Relaxed structures: HfTa3Si2

One point defect at a time was put into HfTa3Si2: Si vacancy; Ta vacancy (next to 3 Hf, 4 Si and 8 Ta); C interstitial. The perfect cell has 36 atoms. Its lattice was held, and the atoms relaxed.

A neutral Si vacancy in HfTa3Si2 (Fmm2), 36-atom cell, relaxed in r2SCAN:
{"group": "C2", "cell": {"a": 15.254, "b": 8.771, "c": 8.896, "beta": 90.0}, "sites": [["Hf", "4c", 0.0797, 0.4139, 0.2402], ["Hf", "4c", 0.0834, 0.9191, 0.7501], ["Hf", "4c", 0.249, 0.9176, 0.2509], ["Si", "2a", 0, 0.8235, 0], ["Si", "2b", 0, 0.3245, 0.5], ["Si", "2b", 0, 0.8247, 0.5], ["Si", "4c", 0.1648, 0.323, 0.9977], ["Si", "4c", 0.1651, 0.325, 0.4986], ["Si", "4c", 0.1662, 0.8243, 0.0005], ["Si", "4c", 0.167, 0.8244, 0.5008], ["Ta", "4c", 0.0822, 0.0771, 0.0868], ["Ta", "4c", 0.0824, 0.2422, 0.7553], ["Ta", "4c", 0.0834, 0.0742, 0.4088], ["Ta", "4c", 0.0834, 0.7376, 0.2509], ["Ta", "4c", 0.0835, 0.5765, 0.5903], ["Ta", "4c", 0.0835, 0.573, 0.9103], ["Ta", "4c", 0.2491, 0.5741, 0.0903], ["Ta", "4c", 0.2498, 0.7413, 0.7513], ["Ta", "4c", 0.25, 0.0754, 0.5901]]}

A neutral Si vacancy in HfTa3Si2 (Fmm2), 36-atom cell, relaxed in PBEsol:
{"group": "C2", "cell": {"a": 15.212, "b": 8.721, "c": 8.847, "beta": 90.0}, "sites": [["Hf", "4c", 0.0796, 0.4141, 0.2403], ["Hf", "4c", 0.0834, 0.9195, 0.75], ["Hf", "4c", 0.2491, 0.918, 0.2508], ["Si", "2a", 0, 0.8234, 0], ["Si", "2b", 0, 0.3243, 0.5], ["Si", "2b", 0, 0.8246, 0.5], ["Si", "4c", 0.1648, 0.323, 0.998], ["Si", "4c", 0.1651, 0.325, 0.4986], ["Si", "4c", 0.166, 0.8243, 0.0005], ["Si", "4c", 0.167, 0.8243, 0.5008], ["Ta", "4c", 0.0816, 0.0781, 0.0871], ["Ta", "4c", 0.0822, 0.2423, 0.7556], ["Ta", "4c", 0.083, 0.5718, 0.9104], ["Ta", "4c", 0.0834, 0.5764, 0.5912], ["Ta", "4c", 0.0835, 0.074, 0.4081], ["Ta", "4c", 0.0835, 0.7374, 0.2511], ["Ta", "4c", 0.2492, 0.5742, 0.0906], ["Ta", "4c", 0.2498, 0.7413, 0.7512], ["Ta", "4c", 0.25, 0.0753, 0.5906]]}

A neutral Ta vacancy (next to 3 Hf, 4 Si and 8 Ta) in HfTa3Si2 (Fmm2), 36-atom cell, relaxed in r2SCAN:
{"group": "Amm2", "cell": {"a": 8.896, "b": 15.254, "c": 8.771}, "sites": [["Hf", "2a", 0, 0, 0.6682], ["Hf", "2b", 0.5, 0, 0.1364], ["Hf", "4d", 0, 0.167, 0.166], ["Hf", "4e", 0.5, 0.1633, 0.672], ["Si", "8f", 0.2496, 0.2495, 0.7604], ["Si", "8f", 0.2518, 0.083, 0.2563], ["Si", "8f", 0.2539, 0.0815, 0.7648], ["Ta", "2a", 0, 0, 0.3439], ["Ta", "4c", 0.153, 0, 0.0099], ["Ta", "4c", 0.3383, 0, 0.5036], ["Ta", "4d", 0, 0.1668, 0.8399], ["Ta", "4e", 0.5, 0.1648, 0.3416], ["Ta", "8f", 0.1605, 0.1656, 0.5102], ["Ta", "8f", 0.3394, 0.1709, 0.0106]]}

A neutral Ta vacancy (next to 3 Hf, 4 Si and 8 Ta) in HfTa3Si2 (Fmm2), 36-atom cell, relaxed in PBEsol:
{"group": "Amm2", "cell": {"a": 8.847, "b": 15.212, "c": 8.721}, "sites": [["Hf", "2a", 0, 0, 0.6682], ["Hf", "2b", 0.5, 0, 0.1342], ["Hf", "4d", 0, 0.167, 0.1659], ["Hf", "4e", 0.5, 0.1636, 0.6711], ["Si", "8f", 0.2497, 0.2495, 0.7605], ["Si", "8f", 0.2521, 0.0829, 0.2565], ["Si", "8f", 0.2548, 0.0813, 0.765], ["Ta", "2a", 0, 0, 0.3444], ["Ta", "4c", 0.1527, 0, 0.0102], ["Ta", "4c", 0.3392, 0, 0.5043], ["Ta", "4d", 0, 0.1666, 0.8402], ["Ta", "4e", 0.5, 0.1649, 0.3414], ["Ta", "8f", 0.1602, 0.1655, 0.5103], ["Ta", "8f", 0.3397, 0.1708, 0.0106]]}

A neutral C interstitial in HfTa3Si2 (Fmm2), 36-atom cell, relaxed in r2SCAN:
{"group": "Amm2", "cell": {"a": 8.896, "b": 15.254, "c": 8.771}, "sites": [["C", "2b", 0.5, 0, 0.317], ["Hf", "2a", 0, 0, 0.3271], ["Hf", "2b", 0.5, 0, 0.8454], ["Hf", "4d", 0, 0.1676, 0.8278], ["Hf", "4e", 0.5, 0.1594, 0.3294], ["Si", "8f", 0.2435, 0.0845, 0.4253], ["Si", "8f", 0.2492, 0.0861, 0.9176], ["Si", "8f", 0.2507, 0.2494, 0.4198], ["Ta", "2a", 0, 0, 0.0017], ["Ta", "2b", 0.5, 0, 0.5426], ["Ta", "4c", 0.1599, 0, 0.6725], ["Ta", "4c", 0.327, 0, 0.1606], ["Ta", "4d", 0, 0.1681, 0.5045], ["Ta", "4e", 0.5, 0.1708, 0.002], ["Ta", "8f", 0.1618, 0.1664, 0.1697], ["Ta", "8f", 0.3394, 0.1674, 0.6688]]}

A neutral C interstitial in HfTa3Si2 (Fmm2), 36-atom cell, relaxed in PBEsol:
{"group": "Amm2", "cell": {"a": 8.847, "b": 15.212, "c": 8.721}, "sites": [["C", "2b", 0.5, 0, 0.3183], ["Hf", "2a", 0, 0, 0.3262], ["Hf", "2b", 0.5, 0, 0.8462], ["Hf", "4d", 0, 0.1679, 0.8272], ["Hf", "4e", 0.5, 0.1589, 0.3291], ["Si", "8f", 0.2443, 0.084, 0.4251], ["Si", "8f", 0.2488, 0.0862, 0.9173], ["Si", "8f", 0.2508, 0.2493, 0.4199], ["Ta", "2a", 0, 0, 0.0013], ["Ta", "2b", 0.5, 0, 0.5453], ["Ta", "4c", 0.1594, 0, 0.6722], ["Ta", "4c", 0.3272, 0, 0.1599], ["Ta", "4d", 0, 0.1678, 0.5046], ["Ta", "4e", 0.5, 0.1706, 0.0022], ["Ta", "8f", 0.1613, 0.1664, 0.1698], ["Ta", "8f", 0.3399, 0.1676, 0.669]]}
